Monoclinic Cd2MgZnSeTe3 from first principles

Cd2MgZnSeTe3 was modelled from Cd2Zn2SeTe3 (Pmm2; itself made from CdTe by substitution) by making a 1 + 1 superlattice of Zn and Mg (010) planes (on the ordered crystal's own axes).

Structure relaxed by PBE in the program VASP. Also run on that structure: the hybrid HSE06@PBE (GPAW). Relaxed separately: the machine-learned potential PET-OMat-S.

Computing times, on virtual CPUs of a shared server
Method | k-points | One run
PBE (VASP) | 6×4×3 | not given
GLLB-SC (GPAW) | 6×4×3 | 92 s on 6 CPUs
HSE06@PBE (GPAW) | 3×2×2 | 2.8 min on 2 CPUs
PET-OMat-S | n/a | under 1 s on 1 CPU
One run is the wall time to compute the 8-atom cell from scratch, at fixed geometry with those k-points, plus any analysis of its bands, orbitals and charges, which differs between methods.

Spin-orbit coupling is left out of the properties listed below, though the crystal holds Te.

Property | Method and value
Band gap (eV) | PBE gives 0.90, HSE06@PBE gives 1.63
Formation energy (eV/atom) | PBE gives −0.607, PET-OMat-S gives −0.614
Volume per atom (Å³) | PBE gives 32.27, PET-OMat-S gives 32.33
Bulk modulus (GPa) | PET-OMat-S gives 38
Harmonic-mean electron mass (m_e) | PBE gives 0.092
Harmonic-mean hole mass (m_e) | PBE gives 0.22

In PBE the gap is direct; the valence edge is mainly Te p; the conduction edge is mainly Cd s and Te s.

At 0 K, PET-OMat-S finds no imaginary vibration in a supercell of 32 atoms.

{"space_group": "Pm (No. 6)", "abc_angstrom": [6.353, 4.506, 9.016], "angles": [90, 90.07, 90], "sites": [["Mg", "1b", 0.4901, 0.5, 0.2658], ["Zn", "1b", 0.4904, 0.5, 0.7378], ["Se", "1b", 0.2643, 0.5, 0.5088], ["Cd", "1a", 0.993, 0, 0.9925], ["Cd", "1a", 0.0233, 0, 0.5061], ["Te", "1a", 0.7493, 0, 0.2562], ["Te", "1a", 0.7238, 0, 0.7413], ["Te", "1b", 0.2658, 0.5, 0.9915]]}